Relaxed structures: Ir2GaSb

Shear strain was applied to Ir2GaSb between [11-20] and [1-100]. The strain is the decrease of the right angle between them, in hundredths of a radian. Indices refer to the conventional cell of the ordered crystal (P-6m2). Only the atoms relaxed in the strained cells.

Ir2GaSb (P-6m2), +1.5% shear strain between [11-20] and [1-100], relaxed in PBE (VASP):
{"group": "Pm", "cell": {"a": 3.877, "b": 5.565, "c": 3.903, "beta": 119.35}, "sites": [["Ga", "1b", 0.3333, 0.5, 0.6704], ["Ir", "2c", "2/3", 0.2605, 0.3332], ["Sb", "1a", 0.0001, 0, 0.9965]]}

Ir2GaSb (P-6m2), +3% shear strain between [11-20] and [1-100], relaxed in PBE (VASP):
{"group": "Pm", "cell": {"a": 3.852, "b": 5.565, "c": 3.903, "beta": 118.71}, "sites": [["Ga", "1b", 0.3331, 0.5, 0.6741], ["Ir", "2c", 0.6667, 0.2604, 0.3331], ["Sb", "1a", 0.0002, 0, 0.9931]]}

Ir2GaSb (P-6m2), +4.5% shear strain between [11-20] and [1-100], relaxed in PBE (VASP):
{"group": "Pm", "cell": {"a": 3.827, "b": 5.565, "c": 3.904, "beta": 118.05}, "sites": [["Ga", "1b", 0.3329, 0.5, 0.6779], ["Ir", "2c", 0.6667, 0.2603, 0.3329], ["Sb", "1a", 0.0005, 0, 0.9896]]}
